Crystal record: CdHg4Se4Te (Imm2)

The starting structure is that of CdHg4Se5 (I-4m2), with 1/5 of the Se replaced by Te in one ordered arrangement.

We optimised the atoms and lattice with plane-wave PBE, keeping the symmetry. For comparison we relaxed it with the machine-learned potential PET-MAD-S 1.6+D3(BJ).

Computing times, on virtual CPUs of a shared Intel Xeon (Granite Rapids) server
Method | k-points | One run
PBE | 6×6×6 | 60 s on 8 CPUs
r2SCAN | 6×6×6 | 5.7 min on 1 CPU
PET-MAD-S 1.6+D3(BJ) | n/a | under 1 s on 1 CPU
One run is the wall time to compute the 10-atom cell from scratch, at fixed geometry with those k-points, plus any analysis of its bands, orbitals and charges, which differs between methods.

data_CdHg4Se4Te
_symmetry_space_group_name_H-M 'Imm2'
_symmetry_Int_Tables_number 44
_cell_length_a 4.488
_cell_length_b 4.49
_cell_length_c 31.465
_cell_angle_alpha 90
_cell_angle_beta 90
_cell_angle_gamma 90
loop_
_atom_site_label
_atom_site_fract_x
_atom_site_fract_y
_atom_site_fract_z
Se1 0 0.5 0.2485
Se2 0.5 0 0.151
Se3 0 0.5 0.0534
Se4 0.5 0 0.346
Cd1 0 0 0.5058
Te1 0 0.5 0.4506
Hg1 0 0 0.8952
Hg2 0 0 0.2972
Hg3 0 0 0.6998
Hg4 0 0 0.1025

Cd has 2 Se at 2.70 and 2 Te at 2.84 Å.

Method | Formation energy (eV/atom) | Volume per atom (Å³) | Bulk modulus (GPa)
PBE | −0.268 | 31.70 | n/a
PET-MAD-S 1.6+D3(BJ) | −0.315 | 30.22 | 47

It has no band gap in PBE.

At 0 K, PET-MAD-S 1.6+D3(BJ) finds no imaginary vibration in a supercell of 40 atoms.